Relaxed structures: Cd4S2SeTe

In Cd4S2SeTe, every Cd atom was replaced by Mg, Zn or Pb. Each began in the structure of Cd4S2SeTe, and the atoms and the lattice relaxed within its symmetry.

Cd4S2SeTe (P3m1), relaxed in LDA (GPAW):
{"group": "P3m1", "cell": {"a": 4.22, "c": 13.822}, "sites": [["Cd", "1a", 0, 0, 0.2633], ["Cd", "1a", 0, 0, 0.7457], ["Cd", "1c", "2/3", "1/3", 0.5142], ["Cd", "1c", "2/3", "1/3", 0.9782], ["S", "1a", 0, 0, 0.9269], ["S", "1c", "2/3", "1/3", 0.6947], ["Se", "1a", 0, 0, 0.45], ["Te", "1c", "2/3", "1/3", 0.1787]]}

Mg4S2SeTe (P3m1), relaxed in PBEsol (VASP):
{"group": "P3m1", "cell": {"a": 4.205, "c": 13.496}, "sites": [["Mg", "1a", 0, 0, 0.2646], ["Mg", "1a", 0, 0, 0.7441], ["Mg", "1c", "2/3", "1/3", 0.5165], ["Mg", "1c", "2/3", "1/3", 0.9703], ["S", "1a", 0, 0, 0.9249], ["S", "1c", "2/3", "1/3", 0.6976], ["Se", "1a", 0, 0, 0.4559], ["Te", "1c", "2/3", "1/3", 0.1778]]}

Mg4S2SeTe (P3m1), relaxed in LDA (GPAW):
{"group": "P3m1", "cell": {"a": 4.16, "c": 13.359}, "sites": [["Mg", "1a", 0, 0, 0.2645], ["Mg", "1a", 0, 0, 0.7441], ["Mg", "1c", "2/3", "1/3", 0.5162], ["Mg", "1c", "2/3", "1/3", 0.9708], ["S", "1a", 0, 0, 0.9252], ["S", "1c", "2/3", "1/3", 0.6975], ["Se", "1a", 0, 0, 0.4556], ["Te", "1c", "2/3", "1/3", 0.1777]]}

Zn4S2SeTe (P3m1), relaxed in PBEsol (VASP):
{"group": "P3m1", "cell": {"a": 3.962, "c": 13.017}, "sites": [["S", "1a", 0, 0, 0.9256], ["S", "1c", "2/3", "1/3", 0.6934], ["Se", "1a", 0, 0, 0.4501], ["Te", "1c", "2/3", "1/3", 0.1796], ["Zn", "1a", 0, 0, 0.264], ["Zn", "1a", 0, 0, 0.7463], ["Zn", "1c", "2/3", "1/3", 0.5147], ["Zn", "1c", "2/3", "1/3", 0.978]]}

Zn4S2SeTe (P3m1), relaxed in LDA (GPAW):
{"group": "P3m1", "cell": {"a": 3.905, "c": 12.844}, "sites": [["S", "1a", 0, 0, 0.9257], ["S", "1c", "2/3", "1/3", 0.6932], ["Se", "1a", 0, 0, 0.4497], ["Te", "1c", "2/3", "1/3", 0.1797], ["Zn", "1a", 0, 0, 0.2638], ["Zn", "1a", 0, 0, 0.7464], ["Zn", "1c", "2/3", "1/3", 0.5145], ["Zn", "1c", "2/3", "1/3", 0.9785]]}

Pb4S2SeTe (P3m1), unstable to distortion according to a learned potential, relaxed in PBEsol (VASP):
{"group": "P3m1", "cell": {"a": 5.137, "c": 12.345}, "sites": [["Pb", "1a", 0, 0, 0.2292], ["Pb", "1a", 0, 0, 0.7294], ["Pb", "1c", "2/3", "1/3", 0.4856], ["Pb", "1c", "2/3", "1/3", 0.9563], ["S", "1a", 0, 0, 0.956], ["S", "1c", "2/3", "1/3", 0.7162], ["Se", "1a", 0, 0, 0.469], ["Te", "1c", "2/3", "1/3", 0.2101]]}

Pb4S2SeTe (P3m1), unstable to distortion according to a learned potential, relaxed in r2SCAN (GPAW):
{"group": "P3m1", "cell": {"a": 5.117, "c": 13.111}, "sites": [["Pb", "1a", 0, 0, 0.2527], ["Pb", "1a", 0, 0, 0.7307], ["Pb", "1c", "2/3", "1/3", 0.5008], ["Pb", "1c", "2/3", "1/3", 0.9536], ["S", "1a", 0, 0, 0.939], ["S", "1c", "2/3", "1/3", 0.7105], ["Se", "1a", 0, 0, 0.4752], ["Te", "1c", "2/3", "1/3", 0.1893]]}
